Relaxed structures: IrAl

The amount of Ge in IrAl was varied, by putting it in place of one Al atom in cells of 64, 32 and 16 atoms. In each cell the atoms and the lattice relaxed.

IrAl (Pm-3m), relaxed in TPSS (VASP):
{"group": "Pm-3m", "cell": {"a": 3.005}, "sites": [["Al", "1a", 0, 0, 0], ["Ir", "1b", 0.5, 0.5, 0.5]]}

IrAl (Pm-3m), relaxed in PW91 (SIESTA):
{"group": "Pm-3m", "cell": {"a": 3.023}, "sites": [["Al", "1a", 0, 0, 0], ["Ir", "1b", 0.5, 0.5, 0.5]]}

Ge substituting for Al in IrAl (Pm-3m), 3.12% Ge, relaxed in r2SCAN (our DFT code):
{"group": "Im-3m", "cell": {"a": 11.98}, "sites": [["Al", "6b", 0, 0, 0.5], ["Al", "8c", 0.25, 0.25, 0.25], ["Al", "12d", 0, 0.25, 0.5], ["Al", "12e", 0, 0, 0.2529], ["Al", "24h", 0, 0.25, 0.25], ["Ge", "2a", 0, 0, 0], ["Ir", "16f", 0.1243, 0.1243, 0.1243], ["Ir", "48k", 0.125, 0.3748, 0.3748]]}

Ge substituting for Al in IrAl (Pm-3m), 3.12% Ge, relaxed in PBEsol (our DFT code):
{"group": "Im-3m", "cell": {"a": 11.965}, "sites": [["Al", "6b", 0, 0, 0.5], ["Al", "8c", 0.25, 0.25, 0.25], ["Al", "12d", 0, 0.25, 0.5], ["Al", "12e", 0, 0, 0.2528], ["Al", "24h", 0, 0.2499, 0.2499], ["Ge", "2a", 0, 0, 0], ["Ir", "16f", 0.1243, 0.1243, 0.1243], ["Ir", "48k", 0.125, 0.3748, 0.3748]]}

Ge substituting for Al in IrAl (Pm-3m), 6.25% Ge, relaxed in r2SCAN (our DFT code):
{"group": "Fm-3m", "cell": {"a": 11.991}, "sites": [["Al", "4b", 0, 0, 0.5], ["Al", "8c", 0.25, 0.25, 0.25], ["Al", "24d", 0, 0.25, 0.25], ["Al", "24e", 0, 0, 0.2526], ["Ge", "4a", 0, 0, 0], ["Ir", "32f", 0.1244, 0.1244, 0.1244], ["Ir", "32f", 0.1253, 0.1253, 0.3747]]}

Ge substituting for Al in IrAl (Pm-3m), 6.25% Ge, relaxed in PBEsol (our DFT code):
{"group": "Fm-3m", "cell": {"a": 11.978}, "sites": [["Al", "4b", 0, 0, 0.5], ["Al", "8c", 0.25, 0.25, 0.25], ["Al", "24d", 0, 0.25, 0.25], ["Al", "24e", 0, 0, 0.2525], ["Ge", "4a", 0, 0, 0], ["Ir", "32f", 0.1244, 0.1244, 0.1244], ["Ir", "32f", 0.1253, 0.1253, 0.3747]]}

Ge substituting for Al in IrAl (Pm-3m), 12.5% Ge, relaxed in r2SCAN (our DFT code):
{"group": "Pm-3m", "cell": {"a": 6.005}, "sites": [["Al", "1b", 0.5, 0.5, 0.5], ["Al", "3c", 0, 0.5, 0.5], ["Al", "3d", 0, 0, 0.5], ["Ge", "1a", 0, 0, 0], ["Ir", "8g", 0.2494, 0.2494, 0.2494]]}

Ge substituting for Al in IrAl (Pm-3m), 12.5% Ge, relaxed in PBEsol (our DFT code):
{"group": "Pm-3m", "cell": {"a": 5.998}, "sites": [["Al", "1b", 0.5, 0.5, 0.5], ["Al", "3c", 0, 0.5, 0.5], ["Al", "3d", 0, 0, 0.5], ["Ge", "1a", 0, 0, 0], ["Ir", "8g", 0.2496, 0.2496, 0.2496]]}

Ge substituting for Al in IrAl (Pm-3m), 12.5% Ge, relaxed in PBE (GPAW):
{"group": "Pm-3m", "cell": {"a": 6.058}, "sites": [["Al", "1b", 0.5, 0.5, 0.5], ["Al", "3c", 0, 0.5, 0.5], ["Al", "3d", 0, 0, 0.5], ["Ge", "1a", 0, 0, 0], ["Ir", "8g", 0.2497, 0.2497, 0.2497]]}

Ge substituting for Al in IrAl (Pm-3m), 12.5% Ge, relaxed in TPSS (VASP):
{"group": "Pm-3m", "cell": {"a": 6.028}, "sites": [["Al", "1b", 0.5, 0.5, 0.5], ["Al", "3c", 0, 0.5, 0.5], ["Al", "3d", 0, 0, 0.5], ["Ge", "1a", 0, 0, 0], ["Ir", "8g", 0.2497, 0.2497, 0.2497]]}

Ge substituting for Al in IrAl (Pm-3m), 12.5% Ge, relaxed in PW91 (SIESTA):
{"group": "Pm-3m", "cell": {"a": 6.072}, "sites": [["Al", "1b", 0.5, 0.5, 0.5], ["Al", "3c", 0, 0.5, 0.5], ["Al", "3d", 0, 0, 0.5], ["Ge", "1a", 0, 0, 0], ["Ir", "8g", 0.2502, 0.2502, 0.2502]]}
